Ru4HfZrSi4 (P4/mmm)

This crystal was derived from Co4HfZrSi4 (P4/mmm; itself made from Co2HfSi2 by substitution) by replacing Co by Ru.

VASP relaxed the cell in r2SCAN, with PBE PAW potentials (Si, Zr_sv, Ru_pv, Hf_pv), a 450 eV cutoff, Gaussian smearing of 0.1 eV. A copy was also relaxed with PBEsol (VASP) and the machine-learned potential PET-OMat-S.

Computing times, on virtual CPUs of a shared Intel Xeon server
Method | k-points | One run
r2SCAN (VASP) | 9×9×4 | not given
r2SCAN (GPAW) | 9×9×4 | 3 min on 8 CPUs
PBEsol (VASP) | 9×9×4 | not given
LAK (VASP) | 9×9×4 | not given
PET-OMat-S | n/a | under 1 s on 1 CPU
One run is the wall time to compute the 10-atom cell from scratch, at fixed geometry with those k-points, plus any analysis of its bands, orbitals and charges, which differs between methods.

The density of states is a broadened average over interpolated bands, and can be 20% or more from the value at the Fermi level itself.

The crystal is tetragonal (P4/mmm). Its primitive cell in POSCAR format:
Ru4HfZrSi4
1.0
2.8803 0 2.8803
2.8803 0 -2.8803
0 9.292 0
Si Ru Zr Hf
4 4 1 1
Direct
0 0 0.373
0 0 0.627
0.5 0.5 0.8748
0.5 0.5 0.1252
0 0.5 0.248
0.5 0 0.248
0.5 0 0.752
0 0.5 0.752
0.5 0.5 0.5
0 0 0

At 0 K, PET-OMat-S finds no imaginary vibration in a supercell of 40 atoms.

Formation energy (eV/atom): r2SCAN gives −0.809, PBEsol gives −0.786, PET-OMat-S gives −0.737
Volume per atom (Å³): r2SCAN gives 15.42, PBEsol gives 15.23, PET-OMat-S gives 15.62
Bulk modulus (GPa): PET-OMat-S gives 189
Density of states at E_F (states/eV per atom): r2SCAN gives 0.35, PBEsol gives 0.42

It has no band gap in r2SCAN, and the states at the Fermi level are mainly Ru d.